Relaxed structures: VRu

A uniaxial stress strained VRu along [111]. Positive strain is tensile. The atoms and the rest of the lattice relaxed, so that the only stress is the imposed one.

VRu (Pm-3m), +1.5% uniaxial strain along [111], relaxed in r2SCAN (our DFT code):
{"group": "R-3m", "cell": {"a": 4.202, "c": 5.25}, "sites": [["Ru", "3b", 0, 0, 0.5], ["V", "3a", 0, 0, 0]]}

VRu (Pm-3m), +1.5% uniaxial strain along [111], relaxed in PBEsol (VASP):
{"group": "R-3m", "cell": {"a": 4.182, "c": 5.223}, "sites": [["Ru", "3b", 0, 0, 0.5], ["V", "3a", 0, 0, 0]]}

VRu (Pm-3m), +1.5% uniaxial strain along [111], relaxed in LDA (GPAW):
{"group": "R-3m", "cell": {"a": 4.149, "c": 5.182}, "sites": [["Ru", "3b", 0, 0, 0.5], ["V", "3a", 0, 0, 0]]}

VRu (Pm-3m), +1.5% uniaxial strain along [111], relaxed in OFR2 (VASP):
{"group": "R-3m", "cell": {"a": 4.191, "c": 5.235}, "sites": [["Ru", "3b", 0, 0, 0.5], ["V", "3a", 0, 0, 0]]}

VRu (Pm-3m), +1.5% uniaxial strain along [111], relaxed in LAK (VASP):
{"group": "R-3m", "cell": {"a": 4.26, "c": 5.323}, "sites": [["Ru", "3b", 0, 0, 0.5], ["V", "3a", 0, 0, 0]]}

VRu (Pm-3m), +1.5% uniaxial strain along [111], relaxed in HSE06 (our DFT code):
{"group": "R-3m", "cell": {"a": 4.176, "c": 5.22}, "sites": [["Ru", "3b", 0, 0, 0.5], ["V", "3a", 0, 0, 0]]}

VRu (Pm-3m), +1.5% uniaxial strain along [111], relaxed in HISS (our DFT code):
{"group": "R-3m", "cell": {"a": 4.158, "c": 5.206}, "sites": [["Ru", "3b", 0, 0, 0.5], ["V", "3a", 0, 0, 0]]}

VRu (Pm-3m), +1.5% uniaxial strain along [111], relaxed in optB88-vdW (CP2K):
{"group": "R-3m", "cell": {"a": 4.237, "c": 5.293}, "sites": [["Ru", "3b", 0, 0, 0.5], ["V", "3a", 0, 0, 0]]}

VRu (Pm-3m), +3% uniaxial strain along [111], relaxed in r2SCAN (our DFT code):
{"group": "R-3m", "cell": {"a": 4.183, "c": 5.328}, "sites": [["Ru", "3b", 0, 0, 0.5], ["V", "3a", 0, 0, 0]]}

VRu (Pm-3m), +3% uniaxial strain along [111], relaxed in PBEsol (VASP):
{"group": "R-3m", "cell": {"a": 4.162, "c": 5.3}, "sites": [["Ru", "3b", 0, 0, 0.5], ["V", "3a", 0, 0, 0]]}

VRu (Pm-3m), +3% uniaxial strain along [111], relaxed in LDA (GPAW):
{"group": "R-3m", "cell": {"a": 4.129, "c": 5.259}, "sites": [["Ru", "3b", 0, 0, 0.5], ["V", "3a", 0, 0, 0]]}

VRu (Pm-3m), +3% uniaxial strain along [111], relaxed in OFR2 (VASP):
{"group": "R-3m", "cell": {"a": 4.171, "c": 5.313}, "sites": [["Ru", "3b", 0, 0, 0.5], ["V", "3a", 0, 0, 0]]}

VRu (Pm-3m), +3% uniaxial strain along [111], relaxed in LAK (VASP):
{"group": "R-3m", "cell": {"a": 4.238, "c": 5.401}, "sites": [["Ru", "3b", 0, 0, 0.5], ["V", "3a", 0, 0, 0]]}

VRu (Pm-3m), +3% uniaxial strain along [111], relaxed in HSE06 (our DFT code):
{"group": "R-3m", "cell": {"a": 4.156, "c": 5.297}, "sites": [["Ru", "3b", 0, 0, 0.5], ["V", "3a", 0, 0, 0]]}

VRu (Pm-3m), +3% uniaxial strain along [111], relaxed in HISS (our DFT code):
{"group": "R-3m", "cell": {"a": 4.141, "c": 5.283}, "sites": [["Ru", "3b", 0, 0, 0.5], ["V", "3a", 0, 0, 0]]}

VRu (Pm-3m), +3% uniaxial strain along [111], relaxed in optB88-vdW (CP2K):
{"group": "R-3m", "cell": {"a": 4.217, "c": 5.372}, "sites": [["Ru", "3b", 0, 0, 0.5], ["V", "3a", 0, 0, 0]]}

VRu (Pm-3m), +4.5% uniaxial strain along [111], relaxed in r2SCAN (our DFT code):
{"group": "R-3m", "cell": {"a": 4.164, "c": 5.405}, "sites": [["Ru", "3b", 0, 0, 0.5], ["V", "3a", 0, 0, 0]]}

VRu (Pm-3m), +4.5% uniaxial strain along [111], relaxed in PBEsol (VASP):
{"group": "R-3m", "cell": {"a": 4.144, "c": 5.377}, "sites": [["Ru", "3b", 0, 0, 0.5], ["V", "3a", 0, 0, 0]]}

VRu (Pm-3m), +4.5% uniaxial strain along [111], relaxed in LDA (GPAW):
{"group": "R-3m", "cell": {"a": 4.111, "c": 5.336}, "sites": [["Ru", "3b", 0, 0, 0.5], ["V", "3a", 0, 0, 0]]}

VRu (Pm-3m), +4.5% uniaxial strain along [111], relaxed in OFR2 (VASP):
{"group": "R-3m", "cell": {"a": 4.153, "c": 5.39}, "sites": [["Ru", "3b", 0, 0, 0.5], ["V", "3a", 0, 0, 0]]}

VRu (Pm-3m), +4.5% uniaxial strain along [111], relaxed in LAK (VASP):
{"group": "R-3m", "cell": {"a": 4.217, "c": 5.48}, "sites": [["Ru", "3b", 0, 0, 0.5], ["V", "3a", 0, 0, 0]]}

VRu (Pm-3m), +4.5% uniaxial strain along [111], relaxed in HSE06 (our DFT code):
{"group": "R-3m", "cell": {"a": 4.138, "c": 5.374}, "sites": [["Ru", "3b", 0, 0, 0.5], ["V", "3a", 0, 0, 0]]}

VRu (Pm-3m), +4.5% uniaxial strain along [111], relaxed in HISS (our DFT code):
{"group": "R-3m", "cell": {"a": 4.125, "c": 5.36}, "sites": [["Ru", "3b", 0, 0, 0.5], ["V", "3a", 0, 0, 0]]}

VRu (Pm-3m), +4.5% uniaxial strain along [111], relaxed in optB88-vdW (CP2K):
{"group": "R-3m", "cell": {"a": 4.198, "c": 5.45}, "sites": [["Ru", "3b", 0, 0, 0.5], ["V", "3a", 0, 0, 0]]}

VRu (Pm-3m), +4.5% uniaxial strain along [111], other dimensions held, relaxed in r2SCAN (our DFT code):
{"group": "R-3m", "cell": {"a": 4.223, "c": 5.405}, "sites": [["Ru", "3b", 0, 0, 0.5], ["V", "3a", 0, 0, 0]]}

VRu (Pm-3m), +4.5% uniaxial strain along [111], other dimensions held, relaxed in PBEsol (VASP):
{"group": "R-3m", "cell": {"a": 4.202, "c": 5.377}, "sites": [["Ru", "3b", 0, 0, 0.5], ["V", "3a", 0, 0, 0]]}

VRu (Pm-3m), +4.5% uniaxial strain along [111], other dimensions held, relaxed in LDA (GPAW):
{"group": "R-3m", "cell": {"a": 4.169, "c": 5.336}, "sites": [["Ru", "3b", 0, 0, 0.5], ["V", "3a", 0, 0, 0]]}

VRu (Pm-3m), +4.5% uniaxial strain along [111], other dimensions held, relaxed in OFR2 (VASP):
{"group": "R-3m", "cell": {"a": 4.211, "c": 5.39}, "sites": [["Ru", "3b", 0, 0, 0.5], ["V", "3a", 0, 0, 0]]}

VRu (Pm-3m), +4.5% uniaxial strain along [111], other dimensions held, relaxed in LAK (VASP):
{"group": "R-3m", "cell": {"a": 4.282, "c": 5.48}, "sites": [["Ru", "3b", 0, 0, 0.5], ["V", "3a", 0, 0, 0]]}

VRu (Pm-3m), +4.5% uniaxial strain along [111], other dimensions held, relaxed in HSE06 (our DFT code):
{"group": "R-3m", "cell": {"a": 4.199, "c": 5.374}, "sites": [["Ru", "3b", 0, 0, 0.5], ["V", "3a", 0, 0, 0]]}

VRu (Pm-3m), +4.5% uniaxial strain along [111], other dimensions held, relaxed in HISS (our DFT code):
{"group": "R-3m", "cell": {"a": 4.188, "c": 5.36}, "sites": [["Ru", "3b", 0, 0, 0.5], ["V", "3a", 0, 0, 0]]}

VRu (Pm-3m), +4.5% uniaxial strain along [111], other dimensions held, relaxed in optB88-vdW (CP2K):
{"group": "R-3m", "cell": {"a": 4.258, "c": 5.45}, "sites": [["Ru", "3b", 0, 0, 0.5], ["V", "3a", 0, 0, 0]]}
